Relaxed structures: BaNi3Ga2

Films of BaNi3Ga2 were cut with (001) or (100) faces. Each has the bulk's composition, and bare surfaces. Indices refer to the conventional cell of the ordered crystal (P-1). The in-plane lattice was held at the bulk's, and all atoms relaxed.

The (001) surface of BaNi3Ga2 (P-1), 13.9 Å film, relaxed in r2SCAN:
24
Lattice="7.6127 -0.0051 0 -0.1748 4.2108 0 0 0 25.4747" pbc="T T F"
Ga -0.014 2.746 7.146
Ba 3.869 2.75 7.098
Ni 1.292 0.648 7.734
Ni 6.573 0.62 7.757
Ni 1.333 2.746 9.164
Ni 6.394 2.753 9.348
Ga 5.279 0.638 9.659
Ga 2.572 0.661 9.663
Ni 0.095 0.658 9.97
Ga 0.285 2.764 11.287
Ba 3.755 2.778 11.92
Ni 1.505 0.682 11.954
Ni 1.082 2.758 13.521
Ba 6.444 0.656 13.555
Ga 2.301 0.675 14.188
Ni 2.491 2.782 15.505
Ga 0.014 2.778 15.812
Ga 4.919 2.796 15.816
Ni 3.804 0.681 16.126
Ni 1.253 0.693 16.31
Ni 1.294 2.791 17.741
Ni 3.626 2.814 17.718
Ga 2.601 0.693 18.328
Ba 6.33 0.684 18.377

The (001) surface of BaNi3Ga2 (P-1), 13.9 Å film, relaxed in PBEsol:
24
Lattice="7.3332 -0.0071 0 -0.1695 4.1927 0 0 0 25.4747" pbc="T T F"
Ga -0.009 2.737 7.087
Ba 3.717 2.737 7.058
Ni 6.295 0.617 7.72
Ni 1.287 0.651 7.707
Ni 1.297 2.74 9.127
Ni 6.127 2.735 9.28
Ga 5.049 0.624 9.659
Ga 2.498 0.665 9.686
Ni 0.089 0.653 9.955
Ga 0.246 2.749 11.262
Ba 3.642 2.762 11.919
Ni 1.448 0.674 11.979
Ni 1.042 2.75 13.496
Ba 6.182 0.654 13.556
Ga 2.244 0.675 14.213
Ni 2.402 2.771 15.52
Ga -0.008 2.759 15.789
Ga 4.775 2.792 15.816
Ni 3.697 0.682 16.195
Ni 1.193 0.684 16.348
Ni 1.204 2.773 17.767
Ni 3.528 2.799 17.755
Ga 2.499 0.686 18.388
Ba 6.107 0.679 18.417

The (100) surface of BaNi3Ga2 (P-1), 8.2 Å film, relaxed in r2SCAN:
24
Lattice="7.9237 -0.0909 0 -3.2383 6.8897 0 0 0 20.7433" pbc="T T F"
Ni 6.406 3.085 6.747
Ba 2.547 6.109 6.798
Ga 4.177 2.72 7.251
Ga 0.059 1.806 8.011
Ni 1.993 3.157 7.997
Ga -2.334 5.097 8.102
Ni -0.187 4.243 8.39
Ni 5.935 2.448 8.959
Ni 3.887 3.93 9.324
Ba 2.757 0.572 9.671
Ga 1.667 4.738 9.702
Ni 0.242 2.867 10.33
Ni -1.588 4.551 10.413
Ga 4.911 2.589 11.041
Ba 3.821 6.755 11.072
Ni 2.69 3.398 11.42
Ni 0.642 4.879 11.784
Ni -1.159 3.175 12.353
Ga 0.987 2.321 12.641
Ni 4.584 4.17 12.746
Ga -1.406 5.613 12.733
Ga 2.401 4.607 13.493
Ba 4.03 1.218 13.945
Ni 0.172 4.242 13.997

The (100) surface of BaNi3Ga2 (P-1), 8.2 Å film, relaxed in PBEsol:
24
Lattice="7.9063 0.0043 0 -3.1516 6.6215 0 0 0 20.7433" pbc="T T F"
Ni 6.425 3.06 6.756
Ba 2.543 5.935 6.824
Ga 4.212 2.653 7.268
Ga 0.12 1.643 7.98
Ni 2.028 3.049 8
Ga -2.295 5.019 8.099
Ni -0.156 4.093 8.392
Ni 5.987 2.411 8.96
Ni 3.932 3.869 9.323
Ba 2.764 0.602 9.722
Ga 1.697 4.616 9.705
Ni 0.291 2.745 10.336
Ni -1.548 4.409 10.408
Ga 4.952 2.542 11.038
Ba 3.885 6.556 11.021
Ni 2.717 3.289 11.42
Ni 0.662 4.748 11.783
Ni -1.101 3.061 12.351
Ga 1.038 2.135 12.645
Ni 4.621 4.109 12.743
Ga -1.377 5.512 12.763
Ga 2.437 4.505 13.475
Ba 4.106 1.224 13.919
Ni 0.224 4.099 13.987
